Crystal record: Co3NiF4Br4 (Cm)

This crystal was derived from CoFCl (P21/m) by replacing Cl by Br, then replacing 25% of the Co by Ni in an ordered pattern.

Structure relaxed by r2SCAN+rVV10 in our DFT code. Also run on that structure: the hybrid HSE06 (our DFT code). Relaxed separately: rVV10 (our DFT code).

Computing times, on virtual CPUs of a shared Intel Xeon server
Method | k-points | One run
r2SCAN+rVV10 (our DFT code) | 4×4×4 | 3.5 min on 2 CPUs
rVV10 (our DFT code) | 4×4×4 | 3.4 min on 1 CPU
r2SCAN (our DFT code) | 4×4×4 | 4.3 min on 1 CPU
HISS (our DFT code) | 3×3×2 | 4.6 min on 2 CPUs
HSE06 (our DFT code) | 3×3×2 | 4.2 min on 2 CPUs
PBEsol+DMFT (w2dynamics) | 6×6×6 | not given
One run is the wall time to compute the 12-atom cell from scratch, at fixed geometry with those k-points, plus any analysis of its bands, orbitals and charges, which differs between methods. DMFT's k-points and times are for primitive cells, which can have fewer atoms, and one run covers its bands and all the iterations of its loop.

The formation energy's elemental references include the Br2 molecule. Bulk Co3NiF4Br4 was computed with parallel spins. At its relaxed geometry under rVV10, the lower of two antiparallel starts ends within 15 meV per magnetic atom, so the true order is left open.

Method | Band gap (eV) | Formation energy (eV/atom) | Spin moment per atom (μB) | Volume per atom (Å³)
r2SCAN+rVV10 | 1.50 | −1.485 | 0.92 | 18.42
HSE06 | 3.54 | n/a | 0.92 | n/a
rVV10 | 0.51 | −1.170 | 0.92 | 18.75

In r2SCAN+rVV10 the valence edge is mainly Co d; the conduction edge is mainly Co d. Local-orbital LDA in the program CP2K has no result, as it didn't converge within the allowed steps. Dynamical mean-field theory (PBEsol+DMFT in w2dynamics; U = 8.1 eV and J = 0.88 eV on Co d; U = 8.9 eV and J = 0.93 eV on Ni d; a static U of 3 eV on Br p and 12 eV on F p) describes the paramagnet at 600 K. Such results depend on U and J, and a gap is typically 0.6 eV off. The paramagnet is an insulator, whose states are 56% Ni and Co d just below the gap and 94% just above. It has a gap of about 4.6 eV and unscreened d moments of up to 2.9 μB.

At 0 K, r2SCAN+rVV10 finds no imaginary vibration at the zone centre, though rVV10 finds almost no stiffness against one strain.

Monoclinic, Cm (No. 8), with a = 11.261 Å, b = 6.904 Å, c = 6.771 Å, β = 122.9°
F 2a (0.8772, 0, 0.640), 2a (0.3801, 0, 0.651), 4b (0.3728, 0.246, 0.354)
Br 2a (0.5723, 0, 0.227), 2a (0.0737, 0, 0.215), 4b (0.1743, 0.252, 0.779)
Ni 2a (0.4969, 0, 0.511)
Co 2a (0.9946, 0, 0.497), 4b (0.2555, 0.248, 0.497)